V4ON3 (Pm-3m)

V4ON3 was built from VC (Fm-3m) by replacing C by O, then replacing 75% of the O by N in an ordered pattern.

Method
VASP relaxed the cell in LDA, with PBE PAW potentials (N, O, V_sv), a 520 eV cutoff, Gaussian smearing of 0.1 eV. A copy was also relaxed with PBEsol+U (our DFT code; an effective U of 3.1 eV on V d (orthogonalised atomic orbitals)) and the machine-learned potential PET-MAD-S 1.6.

Computing times, on virtual CPUs of a shared Intel Xeon (Granite Rapids) server
Method | k-points | One run
LDA (VASP) | 9×9×9 | not given
PBEsol+U (our DFT code) | 9×9×9 | 10 s on 1 CPU
r2SCAN (our DFT code) | 9×9×9 | 16 s on 1 CPU
PET-MAD-S 1.6 | n/a | under 1 s on 1 CPU
One run is the wall time to compute the 8-atom cell from scratch, at fixed geometry with those k-points, plus any analysis of its bands, orbitals and charges, which differs between methods.

The density of states is a broadened average over interpolated bands, and can be 20% or more from the value at the Fermi level itself.

Structure
{"space_group": "Pm-3m (No. 221)", "abc_angstrom": [4.058, 4.058, 4.058], "angles": [90, 90, 90], "sites": [["N", "3c", 0, 0.5, 0.5], ["O", "1a", 0, 0, 0], ["V", "3d", 0, 0, 0.5], ["V", "1b", 0.5, 0.5, 0.5]]}

Properties
Property | Method and value
Formation energy (eV/atom) | LDA gives −1.546
Volume per atom (Å³) | LDA gives 8.35, PBEsol+U gives 8.62, PET-MAD-S 1.6 gives 8.73
Bulk modulus (GPa) | LDA gives 351, PBEsol+U gives 315, PET-MAD-S 1.6 gives 284
Density of states within 0.4 eV of E_F (states/eV per atom) | LDA gives 0.84, PBEsol+U gives 0.86
Shear modulus (GPa) | LDA gives 131, PET-MAD-S 1.6 gives 70
Debye temperature from elasticity (K) | LDA gives 740, PET-MAD-S 1.6 gives 547

It has no band gap in LDA, and the states at the Fermi level are mainly V d.

Stability
At 0 K, LDA in our DFT code finds it unstable, with imaginary vibration at the zone centre (down to 378i cm⁻¹). Its LDA energy of mixing from VO and VN in the Fm-3m structure is −10 meV/atom.